Relaxed structures: SrMgScCd

The outermost plane of Sr on both faces of a (110) film of SrMgScCd was replaced by Ca, Ba or La. The film has 12 atoms in its cell. They relaxed, at the in-plane lattice that an earlier step gave it.

A (110) film of SrMgScCd, about 8 Å thick, relaxed in LDA (VASP):
12
Lattice="7.5916 0 0 0 5.2035 0 0 0 18.2194" pbc="T T F"
Sr 1.774 0 6.068
Mg 4.161 2.602 6.601
Cd 7.222 2.602 6.599
Sc 5.821 0 6.891
Mg 3.856 0 9.11
Cd 7.572 0 9.11
Sr 1.809 2.602 9.11
Sc 5.744 2.602 9.11
Sc 5.821 0 11.329
Mg 4.161 2.602 11.618
Cd 7.222 2.602 11.62
Sr 1.774 0 12.152

A (110) film of SrMgScCd, about 8 Å thick, with Ca for the outermost Sr, relaxed in LDA (VASP):
12
Lattice="7.5916 0 0 0 5.2035 0 0 0 19.0741" pbc="T T F"
Ca 1.744 0 6.732
Mg 4.106 2.602 7.049
Cd 7.275 2.602 7.045
Sc 5.832 0 7.386
Cd 0.063 0 9.537
Mg 3.802 0 9.537
Sr 1.821 2.602 9.537
Sc 5.744 2.602 9.537
Sc 5.832 0 11.688
Mg 4.106 2.602 12.025
Cd 7.275 2.602 12.029
Ca 1.744 0 12.342

A (110) film of SrMgScCd, about 8 Å thick, with Ba for the outermost Sr, relaxed in LDA (VASP):
12
Lattice="7.5916 0 0 0 5.2035 0 0 0 19.0741" pbc="T T F"
Ba 1.789 0 6.268
Mg 4.192 2.602 7.023
Cd 7.185 2.602 6.997
Sc 5.827 0 7.21
Mg 3.959 0 9.537
Cd 7.438 0 9.537
Sr 1.787 2.602 9.537
Sc 5.769 2.602 9.537
Sc 5.827 0 11.864
Mg 4.192 2.602 12.051
Cd 7.185 2.602 12.078
Ba 1.789 0 12.806

A (110) film of SrMgScCd, about 8 Å thick, with La for the outermost Sr, relaxed in LDA (VASP):
12
Lattice="7.5916 0 0 0 5.2035 0 0 0 19.0741" pbc="T T F"
La 1.768 0 6.879
Mg 4.099 2.602 6.973
Cd 7.282 2.602 7.028
Sc 5.813 0 7.168
Mg 3.965 0 9.537
Cd 7.421 0 9.537
Sr 1.859 2.602 9.537
Sc 5.766 2.602 9.537
Sc 5.813 0 11.906
Cd 7.282 2.602 12.046
Mg 4.099 2.602 12.101
La 1.768 0 12.196
